Relaxed structures: CuZn

Films of CuZn with (11-20) faces were cut to different thicknesses. Each has the bulk's composition, and bare surfaces. Indices refer to the conventional cell of the ordered crystal (R-3m). On the cubic axes of the simpler crystal in which Cu and Zn aren't told apart, (11-20) is of the type {110}. The in-plane lattice was held at the bulk's, and all atoms relaxed.

CuZn (R-3m), relaxed in LDA (GPAW):
{"group": "R-3m", "cell": {"a": 2.58, "c": 12.348}, "sites": [["Cu", "3a", 0, 0, 0], ["Zn", "3b", 0, 0, 0.5]]}

The (11-20) surface of CuZn (R-3m), 3.9 Å film, relaxed in LDA (GPAW):
6
Lattice="4.3774 0.0074 0 -1.5281 4.1999 0 0 0 15.591" pbc="T T F"
Zn 2.189 0.004 6.499
Cu -0.764 2.1 6.621
Cu 0 0 7.795
Zn 1.425 2.104 7.795
Cu -0.764 2.1 8.97
Zn 2.189 0.004 9.092

The (11-20) surface of CuZn (R-3m), 5.2 Å film, relaxed in LDA (GPAW):
8
Lattice="4.3774 0.0074 0 -1.5281 4.1999 0 0 0 16.8864" pbc="T T F"
Zn 2.189 0.004 6.501
Cu -0.764 2.1 6.699
Cu 0 0 7.712
Zn 1.425 2.104 7.667
Zn 2.189 0.004 9.219
Cu -0.764 2.1 9.175
Cu 0 0 10.187
Zn 1.425 2.104 10.385

The (11-20) surface of CuZn (R-3m), 6.5 Å film, relaxed in LDA (GPAW):
10
Lattice="4.3774 0.0074 0 -1.5281 4.1999 0 0 0 18.1819" pbc="T T F"
Zn 2.189 0.004 6.487
Cu -0.764 2.1 6.666
Zn 1.425 2.104 7.689
Cu 0 0 7.756
Zn 2.189 0.004 9.091
Cu -0.764 2.1 9.091
Cu 0 0 10.426
Zn 1.425 2.104 10.493
Cu -0.764 2.1 11.516
Zn 2.189 0.004 11.695

The (11-20) surface of CuZn (R-3m), 7.8 Å film, relaxed in LDA (GPAW):
12
Lattice="4.3774 0.0074 0 -1.5281 4.1999 0 0 0 19.4774" pbc="T T F"
Zn 2.189 0.004 6.551
Cu -0.764 2.1 6.7
Zn 1.425 2.104 7.687
Cu 0 0 7.78
Zn 2.189 0.004 9.144
Cu -0.764 2.1 9.151
Cu 0 0 10.326
Zn 1.425 2.104 10.333
Cu -0.764 2.1 11.697
Zn 2.189 0.004 11.79
Cu 0 0 12.777
Zn 1.425 2.104 12.927
